Relaxed structures: K2HgCl4

In K2HgCl4, every Hg atom was replaced by Zn or Cd. Each began in the structure of K2HgCl4, and the atoms and the lattice relaxed within its symmetry.

K2HgCl4 (C2/m), relaxed in MS1 (VASP):
{"group": "C2/m", "cell": {"a": 14.622, "b": 4.317, "c": 7.911, "beta": 120.56}, "sites": [["Cl", "4i", 0.0264, 0, 0.325], ["Cl", "4i", 0.1657, 0.5, 0.1138], ["Hg", "2a", 0, 0, 0], ["K", "4i", 0.1583, 0.5, 0.7034]]}

K2ZnCl4 (C2/m), unstable to distortion according to a learned potential, relaxed in PBEsol (VASP):
{"group": "C2/m", "cell": {"a": 12.866, "b": 3.866, "c": 7.883, "beta": 117.8}, "sites": [["Cl", "4i", 0.0457, 0, 0.3252], ["Cl", "4i", 0.1444, 0.5, 0.0643], ["K", "4i", 0.1574, 0.5, 0.6811], ["Zn", "2a", 0, 0, 0]]}

K2ZnCl4 (C2/m), unstable to distortion according to a learned potential, relaxed in LDA (SIESTA) (doubtful: it relaxed to a cell whose proportions differ from the given one's by over 8%):
{"group": "C2/m", "cell": {"a": 11.882, "b": 3.764, "c": 7.912, "beta": 115.88}, "sites": [["Cl", "4i", 0.0572, 0, 0.3323], ["Cl", "4i", 0.1484, 0.5, 0.0476], ["K", "4i", 0.1616, 0.5, 0.6712], ["Zn", "2a", 0, 0, 0]]}

K2CdCl4 (C2/m), relaxed in r2SCAN (VASP):
{"group": "C2/m", "cell": {"a": 12.814, "b": 4.033, "c": 8.286, "beta": 117.65}, "sites": [["Cd", "2a", 0, 0, 0], ["Cl", "4i", 0.0567, 0, 0.3426], ["Cl", "4i", 0.1537, 0.5, 0.0609], ["K", "4i", 0.1548, 0.5, 0.6772]]}

K2CdCl4 (C2/m), relaxed in MS1 (VASP):
{"group": "C2/m", "cell": {"a": 13.594, "b": 4.079, "c": 8.305, "beta": 119.35}, "sites": [["Cd", "2a", 0, 0, 0], ["Cl", "4i", 0.0472, 0, 0.3388], ["Cl", "4i", 0.1521, 0.5, 0.0734], ["K", "4i", 0.1517, 0.5, 0.6849]]}

K2CdCl4 (C2/m), relaxed in LDA (SIESTA):
{"group": "C2/m", "cell": {"a": 11.954, "b": 3.947, "c": 8.095, "beta": 115.99}, "sites": [["Cd", "2a", 0, 0, 0], ["Cl", "4i", 0.0616, 0, 0.3465], ["Cl", "4i", 0.1579, 0.5, 0.0544], ["K", "4i", 0.1583, 0.5, 0.6716]]}
